Relaxed structures: ScGaN2

In ScGaN2 at 3 GPa, every Sc atom was replaced by Al or Y. Each began in the structure of ScGaN2, and the atoms and the lattice relaxed at 3 GPa within its symmetry.

AlGaN2 (P3m1), at 3 GPa, relaxed in PBE (ABINIT):
{"group": "P3m1", "cell": {"a": 3.158, "c": 5.12}, "sites": [["Al", "1a", 0, 0, 0.9997], ["Ga", "1b", "1/3", "2/3", 0.502], ["N", "1a", 0, 0, 0.3708], ["N", "1b", "1/3", "2/3", 0.8875]]}

YGaN2 (P3m1), at 3 GPa, relaxed in PBE (ABINIT):
{"group": "P3m1", "cell": {"a": 3.532, "c": 5.477}, "sites": [["Ga", "1b", "1/3", "2/3", 0.5045], ["N", "1a", 0, 0, 0.4107], ["N", "1b", "1/3", "2/3", 0.8566], ["Y", "1a", 0, 0, 0.9883]]}
